Relaxed structures: Mg2Zn4S5Te

One point defect at a time was put into Mg2Zn4S5Te: Zn-on-Mg antisite (4-fold site); Zn vacancy (next to 3 S and 1 Te); Zn vacancy (next to 4 S). The perfect cell has 36 atoms. Its lattice was held, and the atoms relaxed.

A neutral Zn-on-Mg antisite (4-fold site) in Mg2Zn4S5Te (P3), 36-atom cell, relaxed in r2SCAN:
{"group": "R3", "cell": {"a": 11.918, "c": 19.28}, "sites": [["Mg", "3a", 0, 0, 0.3315], ["Mg", "3a", 0, 0, 0.6642], ["Mg", "9b", 0.0012, 0.3344, 0.6856], ["S", "3a", 0, 0, 0.2037], ["S", "3a", 0, 0, 0.5363], ["S", "3a", 0, 0, 0.8743], ["S", "9b", 0.0001, 0.6671, 0.2083], ["S", "9b", 0.0958, 0.8815, 0.0405], ["S", "9b", 0.099, 0.8767, 0.3752], ["S", "9b", 0.0995, 0.8785, 0.7098], ["Te", "9b", 0, 0.3345, 0.8731], ["Zn", "3a", 0, 0, 0.9976], ["Zn", "9b", 0.0024, 0.6678, 0.6645], ["Zn", "9b", 0.0895, 0.8773, 0.1623], ["Zn", "9b", 0.0908, 0.8766, 0.4965], ["Zn", "9b", 0.0909, 0.878, 0.8315]]}

A neutral Zn-on-Mg antisite (4-fold site) in Mg2Zn4S5Te (P3), 36-atom cell, relaxed in PBEsol:
{"group": "R3", "cell": {"a": 11.862, "c": 19.148}, "sites": [["Mg", "3a", 0, 0, 0.3314], ["Mg", "3a", 0, 0, 0.6638], ["Mg", "9b", 0.0001, 0.3321, 0.0203], ["S", "3a", 0, 0, 0.2031], ["S", "3a", 0, 0, 0.5354], ["S", "3a", 0, 0, 0.8742], ["S", "9b", 0, 0.6671, 0.2083], ["S", "9b", 0.0946, 0.8809, 0.0403], ["S", "9b", 0.0982, 0.8754, 0.3752], ["S", "9b", 0.0989, 0.8776, 0.71], ["Te", "9b", 0.0001, 0.3347, 0.873], ["Zn", "3a", 0, 0, 0.9974], ["Zn", "9b", 0.0027, 0.6679, 0.6642], ["Zn", "9b", 0.0893, 0.877, 0.1621], ["Zn", "9b", 0.0907, 0.8763, 0.4965], ["Zn", "9b", 0.0908, 0.8779, 0.8317]]}

A neutral Zn vacancy (next to 3 S and 1 Te) in Mg2Zn4S5Te (P3), 36-atom cell, spin-polarized, relaxed in r2SCAN:
35
Lattice="6.881 0 6.4266 -3.4405 5.9591 6.4266 -3.4405 -5.9591 6.4266" pbc="T T T"
Mg -0.034 -0.001 0.078
S -0.24 -0.073 2.49
Zn -0.924 -2.057 3.342
Zn -1.329 1.779 3.301
S 2.311 0.093 5.491
S -1.057 -2.045 5.645
S -1.267 1.928 5.648
Mg 0.081 0.005 6.4
Zn 3.382 1.896 6.407
Zn 0.029 -3.933 6.502
Zn -3.447 1.982 6.478
S 0.15 -3.833 8.807
S -3.469 1.963 8.849
S 3.374 2.012 8.819
Te -3.438 -2.027 8.92
Te 3.403 -1.974 8.865
S -0.018 0.059 8.91
Te -0.053 4.046 8.906
Zn -0.908 -1.998 9.717
Zn 2.173 0.219 9.712
Zn -1.301 1.833 9.723
Zn 2.483 3.968 9.731
Zn 2.168 -4.211 9.776
Zn -4.665 0.162 9.752
S 2.28 0.133 12.049
S -1.249 1.911 12.041
S 2.178 -4.025 12.075
S -1.04 -2.051 12.063
S -4.611 0.178 12.084
S 2.406 3.9 12.051
Mg -3.464 -1.945 12.434
Mg 3.426 -1.975 12.545
Mg -0.019 4.005 12.457
Mg -0.007 -0.007 12.909
S 0.016 -0.005 15.381

A neutral Zn vacancy (next to 3 S and 1 Te) in Mg2Zn4S5Te (P3), 36-atom cell, spin-polarized, relaxed in PBEsol:
35
Lattice="6.8486 0 6.3828 -3.4243 5.9311 6.3828 -3.4243 -5.9311 6.3828" pbc="T T T"
Mg -0.025 -0.002 0.088
S -0.192 -0.066 2.507
Zn -0.935 -2.051 3.299
Zn -1.317 1.772 3.279
S 2.308 0.105 5.454
S -1.047 -2.051 5.597
S -1.267 1.921 5.61
Mg 0.07 -0.001 6.356
Zn 3.377 1.9 6.375
Zn -3.43 1.97 6.441
Zn 0.025 -3.923 6.464
S 0.122 -3.849 8.76
Te 3.388 -1.967 8.786
S -3.444 1.951 8.787
S 3.363 1.999 8.757
Te -3.424 -2.017 8.853
S -0.02 0.046 8.859
Te -0.105 4.124 8.913
Zn -0.909 -1.999 9.65
Zn 2.166 0.21 9.636
Zn -1.264 1.859 9.634
Zn 2.429 3.942 9.645
Zn 2.163 -4.178 9.69
Zn -4.637 0.158 9.684
S 2.16 -4.011 11.985
S -1.036 -2.054 11.983
S 2.274 0.141 11.957
S -4.581 0.178 11.999
S -1.258 1.89 11.952
S 2.412 3.873 11.964
Mg -0.009 3.968 12.318
Mg 3.41 -1.967 12.437
Mg -3.446 -1.94 12.416
Mg -0.005 -0.01 12.824
S 0.016 -0.011 15.288

A neutral Zn vacancy (next to 4 S) in Mg2Zn4S5Te (P3), 36-atom cell, relaxed in r2SCAN:
{"group": "R3", "cell": {"a": 11.918, "c": 19.28}, "sites": [["Mg", "9b", 0.0012, 0.6647, 0.0212], ["Mg", "9b", 0.0032, 0.3278, 0.3327], ["S", "3a", 0, 0, 0.2089], ["S", "3a", 0, 0, 0.5438], ["S", "3a", 0, 0, 0.8746], ["S", "9b", 0.0009, 0.3316, 0.2035], ["S", "9b", 0.0988, 0.2123, 0.7088], ["S", "9b", 0.1, 0.2118, 0.0403], ["S", "9b", 0.1013, 0.2085, 0.3773], ["Te", "9b", 0.0005, 0.6657, 0.8736], ["Zn", "3a", 0, 0, 0.6668], ["Zn", "3a", 0, 0, 0.9976], ["Zn", "9b", 0.087, 0.203, 0.1614], ["Zn", "9b", 0.087, 0.2089, 0.494], ["Zn", "9b", 0.0906, 0.2111, 0.8295]]}

A neutral Zn vacancy (next to 4 S) in Mg2Zn4S5Te (P3), 36-atom cell, relaxed in PBEsol:
{"group": "R3", "cell": {"a": 11.862, "c": 19.148}, "sites": [["Mg", "9b", 0.0015, 0.6638, 0.6897], ["Mg", "9b", 0.0036, 0.3268, 0.9994], ["S", "3a", 0, 0, 0.2102], ["S", "3a", 0, 0, 0.5412], ["S", "3a", 0, 0, 0.8772], ["S", "9b", 0.0013, 0.3318, 0.8694], ["S", "9b", 0.0979, 0.2114, 0.3755], ["S", "9b", 0.0983, 0.2022, 0.0428], ["S", "9b", 0.0996, 0.2109, 0.7071], ["Te", "9b", 0.0013, 0.6679, 0.8736], ["Zn", "3a", 0, 0, 0.3329], ["Zn", "3a", 0, 0, 0.664], ["Zn", "9b", 0.087, 0.2025, 0.8283], ["Zn", "9b", 0.0873, 0.2088, 0.1601], ["Zn", "9b", 0.0907, 0.2112, 0.4964]]}
